Crystal record: BaCa3Zn2N2As2 (Pm)

This crystal was modelled from Ca2ZnNAs (P21/m) by replacing 25% of the Ca by Cd in an ordered pattern, then replacing Cd by Ba.

How was it computed?
HSE06: hybrid DFT (VASP), gave the structure
r2SCAN: meta-GGA DFT (VASP), relaxed for itself
PET-OMat-S: machine-learned potential, relaxed for itself

Computing times, on virtual CPUs of a shared Intel Xeon server
Method | k-points | One run
HSE06 (VASP) | 2×3×2 | not given
r2SCAN (VASP) | 4×7×4 | not given
GLLB-SC (GPAW) | 4×7×4 | 12 min on 2 CPUs
TASK (VASP) | 4×7×4 | not given
HSEsol (VASP) | 3×4×2 | not given
PET-OMat-S | n/a | under 1 s on 1 CPU
One run is the wall time to compute the 10-atom cell from scratch, at fixed geometry with those k-points, plus any analysis of its bands, orbitals and charges, which differs between methods. Semilocal runs correct the energies, forces and stresses of HSE06 (VASP) for a coarse k-mesh, and a single run's time leaves them out.

An atom moved by 0.8 Å as the cell relaxed, so its bonds may not be those that it was built with. Optical values are for the mean permittivity over polarisations, from direct transitions, broadened by 0.1 eV or more, and lack excitons, local fields and phonons. They have a k-mesh of their own (6×10×6), which can leave them a few per cent off. For HSE06 they come from its own bands, often on a coarser mesh. The onset of absorption is not the band gap. In tests on known crystals, it was typically 23% too low in PBEsol and 8% too low in r2SCAN, but 9% too high with the hybrid HSE06. The HSE06 k-mesh is coarse, which can put its gap about 0.1 eV off.

What does the calculation predict?
Property | HSE06 | r2SCAN | PET-OMat-S
Band gap (eV) | 1.43 | 0.95 | n/a
Formation energy (eV/atom) | −0.896 | −1.018 | −0.839
Volume per atom (Å³) | 21.51 | 21.41 | 21.90
Onset of strong absorption (10 per μm), in eV | 2.70 | 2.19 | n/a

In HSE06 the gap is indirect. LDA in the program GPAW disagrees on the band gap, giving 0.57 eV. PBEsol in the program VASP disagrees on the band gap, giving 0.57 eV.

What is known of its stability?
At 0 K, PET-OMat-S finds no imaginary vibration in a supercell of 40 atoms.

Where are the atoms?
The crystal is monoclinic (Pm). Its primitive cell in JSON:
{"lattice_angstrom": [[6.8606, 0.0, -0.0199], [0.0, 3.9424, 0.0], [-2.4894, 0.0, 7.9598]], "species": ["N", "N", "Ba", "Ca", "Ca", "Ca", "Zn", "Zn", "As", "As"], "fractional": [[0.8308, 0.75, 0.8252], [0.1679, 0.25, 0.1509], [0.1839, 0.75, 0.3813], [0.8087, 0.25, 0.6333], [0.1828, 0.75, 0.9596], [0.8173, 0.25, 0.0297], [0.539, 0.75, 0.7724], [0.4634, 0.25, 0.2231], [0.6823, 0.75, 0.2979], [0.3239, 0.25, 0.7268]]}